Relaxed structures: BaGa2Si2

Films of BaGa2Si2 with (100) faces were cut to different thicknesses. Each has the bulk's composition, and bare surfaces. Indices refer to the conventional cell of the ordered crystal (Cmcm). The in-plane lattice was held at the bulk's, and all atoms relaxed.

BaGa2Si2 (Cmcm), relaxed in r2SCAN+SOC:
{"group": "Cmcm", "cell": {"a": 4.281, "b": 10.743, "c": 9.97}, "sites": [["Ba", "4c", 0, 0.0855, 0.75], ["Ga", "8f", 0, 0.3841, 0.5336], ["Si", "8f", 0, 0.2003, 0.129]]}

The (100) surface of BaGa2Si2 (Cmcm), 4.3 Å film, relaxed in r2SCAN:
20
Lattice="10.7442 0 0 0 9.972 0 0 0 15.1346" pbc="T T F"
Ba 6.241 2.493 6.254
Ba 4.503 7.479 6.254
Si 3.118 1.294 6.487
Si 3.118 3.692 6.487
Si 7.626 6.28 6.487
Si 7.626 8.678 6.487
Ga 9.52 0.143 6.724
Ga 9.52 4.843 6.724
Ga 1.224 5.129 6.724
Ga 1.224 9.829 6.724
Ga 4.148 0.143 8.411
Ga 4.148 4.843 8.411
Ga 6.596 5.129 8.411
Ga 6.596 9.829 8.411
Si 8.491 1.294 8.648
Si 8.491 3.692 8.648
Si 2.254 6.28 8.648
Si 2.254 8.678 8.648
Ba 0.869 2.493 8.88
Ba 9.875 7.479 8.88

The (100) surface of BaGa2Si2 (Cmcm), 4.3 Å film, relaxed in PBEsol:
20
Lattice="10.6255 0 0 0 9.8112 0 0 0 15.1346" pbc="T T F"
Ba 6.174 2.453 6.34
Ba 4.451 7.358 6.34
Si 3.094 1.259 6.422
Si 3.094 3.647 6.422
Si 7.531 6.164 6.422
Si 7.531 8.552 6.422
Ga 9.399 0.212 6.717
Ga 9.399 4.694 6.717
Ga 1.227 5.117 6.717
Ga 1.227 9.6 6.717
Ga 4.086 0.212 8.418
Ga 4.086 4.694 8.418
Ga 6.539 5.117 8.418
Ga 6.539 9.6 8.418
Si 8.407 1.259 8.713
Si 8.407 3.647 8.713
Si 2.218 6.164 8.713
Si 2.218 8.552 8.713
Ba 0.861 2.453 8.795
Ba 9.764 7.358 8.795

The (100) surface of BaGa2Si2 (Cmcm), 6.4 Å film, relaxed in r2SCAN:
30
Lattice="10.7442 0 0 0 9.972 0 0 0 17.2692" pbc="T T F"
Ba 6.314 2.493 6.348
Ba 4.43 7.479 6.348
Si 3.196 1.286 6.438
Si 3.196 3.7 6.438
Si 7.548 6.272 6.438
Si 7.548 8.686 6.438
Ga 9.467 0.148 6.588
Ga 9.467 4.838 6.588
Ga 1.277 5.134 6.588
Ga 1.277 9.824 6.588
Ga 4.097 0.448 8.635
Si 8.528 1.261 8.635
Ba 0.843 2.493 8.635
Si 8.528 3.725 8.635
Ga 4.097 4.538 8.635
Ga 6.647 5.434 8.635
Si 2.216 6.247 8.635
Ba 9.901 7.479 8.635
Si 2.216 8.711 8.635
Ga 6.647 9.524 8.635
Ga 9.467 0.148 10.681
Ga 9.467 4.838 10.681
Ga 1.277 5.134 10.681
Ga 1.277 9.824 10.681
Si 3.196 1.286 10.831
Si 3.196 3.7 10.831
Si 7.548 6.272 10.831
Si 7.548 8.686 10.831
Ba 6.314 2.493 10.922
Ba 4.43 7.479 10.922

The (100) surface of BaGa2Si2 (Cmcm), 6.4 Å film, relaxed in PBEsol:
30
Lattice="10.6255 0 0 0 9.8112 0 0 0 17.2692" pbc="T T F"
Si 3.181 1.254 6.44
Ba 6.259 2.453 6.409
Si 3.181 3.652 6.44
Si 7.444 6.16 6.44
Ba 4.366 7.358 6.409
Si 7.444 8.557 6.44
Ga 9.373 0.196 6.565
Ga 9.373 4.709 6.565
Ga 1.253 5.102 6.565
Ga 1.253 9.615 6.565
Ga 4.079 0.468 8.635
Si 8.432 1.22 8.635
Ba 0.824 2.453 8.635
Si 8.432 3.686 8.635
Ga 4.079 4.438 8.635
Ga 6.547 5.373 8.635
Si 2.193 6.125 8.635
Ba 9.802 7.358 8.635
Si 2.193 8.592 8.635
Ga 6.547 9.344 8.635
Ga 9.373 0.196 10.705
Ga 9.373 4.709 10.705
Ga 1.253 5.102 10.705
Ga 1.253 9.615 10.705
Si 3.181 1.254 10.829
Si 3.181 3.652 10.829
Si 7.444 6.16 10.829
Si 7.444 8.557 10.829
Ba 6.259 2.453 10.86
Ba 4.366 7.358 10.86

The (100) surface of BaGa2Si2 (Cmcm), 8.5 Å film, relaxed in r2SCAN:
40
Lattice="10.7442 0 0 0 9.972 0 0 0 19.4038" pbc="T T F"
Ba 6.295 2.493 6.339
Ba 4.45 7.479 6.339
Si 3.158 1.286 6.499
Si 3.158 3.7 6.499
Si 7.586 6.272 6.499
Si 7.586 8.686 6.499
Ga 9.495 0.117 6.601
Ga 9.495 4.869 6.601
Ga 1.249 5.103 6.601
Ga 1.249 9.855 6.601
Ga 4.117 0.362 8.621
Si 8.543 1.272 8.584
Si 8.543 3.714 8.584
Ga 4.117 4.624 8.621
Ga 6.627 5.348 8.621
Si 2.202 6.258 8.584
Si 2.202 8.7 8.584
Ga 6.627 9.61 8.621
Ba 0.84 2.493 8.72
Ba 9.904 7.479 8.72
Ba 6.212 2.493 10.683
Ba 4.532 7.479 10.683
Ga 9.489 0.362 10.783
Si 3.17 1.272 10.82
Si 3.17 3.714 10.82
Ga 9.489 4.624 10.783
Ga 1.255 5.348 10.783
Si 7.574 6.258 10.82
Si 7.574 8.7 10.82
Ga 1.255 9.61 10.783
Ga 4.123 0.117 12.803
Ga 4.123 4.869 12.803
Ga 6.621 5.103 12.803
Ga 6.621 9.855 12.803
Si 8.53 1.286 12.905
Si 8.53 3.7 12.905
Si 2.214 6.272 12.905
Si 2.214 8.686 12.905
Ba 0.922 2.493 13.065
Ba 9.822 7.479 13.065

The (100) surface of BaGa2Si2 (Cmcm), 8.5 Å film, relaxed in PBEsol:
40
Lattice="10.6255 0 0 0 9.8112 0 0 0 19.4038" pbc="T T F"
Ba 6.238 2.453 6.407
Ba 4.388 7.358 6.407
Si 3.143 1.253 6.493
Si 3.143 3.652 6.493
Si 7.482 6.159 6.493
Si 7.482 8.558 6.493
Ga 9.391 0.161 6.572
Ga 9.391 4.744 6.572
Ga 1.234 5.067 6.572
Ga 1.234 9.65 6.572
Ga 4.091 0.38 8.619
Si 8.449 1.235 8.608
Si 8.449 3.671 8.608
Ga 4.091 4.525 8.619
Ga 6.534 5.286 8.619
Si 2.176 6.14 8.608
Si 2.176 8.577 8.608
Ga 6.534 9.431 8.619
Ba 0.835 2.453 8.692
Ba 9.79 7.358 8.692
Ba 6.148 2.453 10.712
Ba 4.477 7.358 10.712
Ga 9.404 0.38 10.785
Si 3.136 1.235 10.796
Si 3.136 3.671 10.796
Ga 9.404 4.525 10.785
Ga 1.222 5.286 10.785
Si 7.489 6.14 10.796
Si 7.489 8.577 10.796
Ga 1.222 9.431 10.785
Ga 4.079 0.161 12.831
Ga 4.079 4.744 12.831
Ga 6.547 5.067 12.831
Ga 6.547 9.65 12.831
Si 8.456 1.253 12.911
Si 8.456 3.652 12.911
Si 2.169 6.159 12.911
Si 2.169 8.558 12.911
Ba 0.925 2.453 12.996
Ba 9.701 7.358 12.996

The (100) surface of BaGa2Si2 (Cmcm), 8.5 Å film, relaxed in r2SCAN+SOC:
40
Lattice="10.7429 0 0 0 9.9686 0 0 0 19.4038" pbc="T T F"
Ba 6.294 2.492 6.339
Ba 4.449 7.476 6.339
Si 3.156 1.285 6.498
Si 3.156 3.699 6.498
Si 7.587 6.27 6.498
Si 7.587 8.683 6.498
Ga 9.494 0.12 6.601
Ga 9.494 4.865 6.601
Ga 1.249 5.104 6.601
Ga 1.249 9.849 6.601
Ga 4.117 0.362 8.62
Si 8.541 1.271 8.585
Si 8.541 3.713 8.585
Ga 4.117 4.622 8.62
Ga 6.626 5.347 8.62
Si 2.202 6.255 8.585
Si 2.202 8.698 8.585
Ga 6.626 9.606 8.62
Ba 0.839 2.492 8.718
Ba 9.904 7.476 8.718
Ba 6.21 2.492 10.685
Ba 4.533 7.476 10.685
Ga 9.488 0.362 10.784
Si 3.169 1.271 10.818
Si 3.169 3.713 10.818
Ga 9.488 4.622 10.784
Ga 1.255 5.347 10.784
Si 7.574 6.255 10.818
Si 7.574 8.698 10.818
Ga 1.255 9.606 10.784
Ga 4.123 0.12 12.802
Ga 4.123 4.865 12.802
Ga 6.62 5.104 12.802
Ga 6.62 9.849 12.802
Si 8.527 1.285 12.906
Si 8.527 3.699 12.906
Si 2.216 6.27 12.906
Si 2.216 8.683 12.906
Ba 0.922 2.492 13.065
Ba 9.82 7.476 13.065
